Relaxed structures: BiSeI

In BiSeI, every I atom was replaced by Cl or Br. Each began in the structure of BiSeI, and the atoms and the lattice relaxed within its symmetry.

BiSeI (P21/m), relaxed in LDA (GPAW):
{"group": "P2_1/m", "cell": {"a": 6.471, "b": 4.16, "c": 7.411, "beta": 92.21}, "sites": [["Bi", "2e", 0.0237, 0.25, 0.2216], ["I", "2e", 0.2874, 0.25, 0.6045], ["Se", "2e", 0.2591, 0.75, 0.0732]]}

BiSeI (P21/m), relaxed in r2SCAN+D4 (VASP):
{"group": "P2_1/m", "cell": {"a": 6.88, "b": 4.23, "c": 7.523, "beta": 92.59}, "sites": [["Bi", "2e", 0.0154, 0.25, 0.2218], ["I", "2e", 0.2781, 0.25, 0.6028], ["Se", "2e", 0.24, 0.75, 0.0801]]}

BiSeCl (P21/m), relaxed in HSE06+D3 (VASP):
{"group": "P2_1/m", "cell": {"a": 6.22, "b": 4.107, "c": 7.212, "beta": 90.87}, "sites": [["Bi", "2e", 0.0079, 0.25, 0.231], ["Cl", "2e", 0.2525, 0.25, 0.5894], ["Se", "2e", 0.2639, 0.75, 0.082]]}

BiSeCl (P21/m), relaxed in rev-vdW-DF2 (VASP):
{"group": "P2_1/m", "cell": {"a": 6.042, "b": 4.117, "c": 7.202, "beta": 90.45}, "sites": [["Bi", "2e", 0.0071, 0.25, 0.2335], ["Cl", "2e", 0.2669, 0.25, 0.5825], ["Se", "2e", 0.2785, 0.75, 0.0844]]}

BiSeBr (P21/m), relaxed in HSE06+D3 (VASP):
{"group": "P2_1/m", "cell": {"a": 6.439, "b": 4.15, "c": 7.344, "beta": 90.85}, "sites": [["Bi", "2e", 0.0123, 0.25, 0.2262], ["Br", "2e", 0.2659, 0.25, 0.5944], ["Se", "2e", 0.255, 0.75, 0.0757]]}

BiSeBr (P21/m), relaxed in rev-vdW-DF2 (VASP):
{"group": "P2_1/m", "cell": {"a": 6.282, "b": 4.155, "c": 7.335, "beta": 90.73}, "sites": [["Bi", "2e", 0.0165, 0.25, 0.2281], ["Br", "2e", 0.2769, 0.25, 0.5917], ["Se", "2e", 0.2706, 0.75, 0.075]]}

BiSeBr (P21/m), relaxed in LDA (GPAW):
{"group": "P2_1/m", "cell": {"a": 6.047, "b": 4.084, "c": 7.195, "beta": 90.54}, "sites": [["Bi", "2e", 0.0185, 0.25, 0.2283], ["Br", "2e", 0.2812, 0.25, 0.592], ["Se", "2e", 0.2787, 0.75, 0.0732]]}

BiSeBr (P21/m), relaxed in r2SCAN+D4 (VASP):
{"group": "P2_1/m", "cell": {"a": 6.402, "b": 4.142, "c": 7.31, "beta": 90.68}, "sites": [["Bi", "2e", 0.0134, 0.25, 0.2282], ["Br", "2e", 0.2707, 0.25, 0.5909], ["Se", "2e", 0.2601, 0.75, 0.0764]]}

BiSeBr (P21/m), held on the lattice of BiSeI, relaxed in HSE06+D3 (VASP) (doubtful: two programs disagree under rev-vdW-DF2):
{"group": "P2_1/m", "cell": {"a": 6.909, "b": 4.231, "c": 7.535, "beta": 92.62}, "sites": [["Bi", "2e", 0.0097, 0.25, 0.2225], ["Br", "2e", 0.2416, 0.25, 0.6066], ["Se", "2e", 0.2338, 0.75, 0.0797]]}

BiSeBr (P21/m), held on the lattice of BiSeI, relaxed in rev-vdW-DF2 (VASP) (doubtful: two programs disagree under rev-vdW-DF2):
{"group": "P2_1/m", "cell": {"a": 6.694, "b": 4.234, "c": 7.553, "beta": 92.3}, "sites": [["Bi", "2e", 0.012, 0.25, 0.2252], ["Br", "2e", 0.2549, 0.25, 0.5982], ["Se", "2e", 0.2486, 0.75, 0.0805]]}

BiSeBr (P21/m), held on the lattice of BiSeI, relaxed in r2SCAN+D3(BJ) (VASP) (doubtful: two programs disagree under rev-vdW-DF2):
{"group": "P2_1/m", "cell": {"a": 6.805, "b": 4.226, "c": 7.527, "beta": 92.47}, "sites": [["Bi", "2e", 0.0105, 0.25, 0.2243], ["Br", "2e", 0.249, 0.25, 0.6013], ["Se", "2e", 0.2402, 0.75, 0.0809]]}

BiSeBr (P21/m), held on the lattice of BiSeI, relaxed in LDA (SIESTA):
{"group": "P2_1/m", "cell": {"a": 6.425, "b": 4.199, "c": 7.475, "beta": 91.71}, "sites": [["Bi", "2e", 0.0147, 0.25, 0.2281], ["Br", "2e", 0.2603, 0.25, 0.5948], ["Se", "2e", 0.2601, 0.75, 0.0782]]}
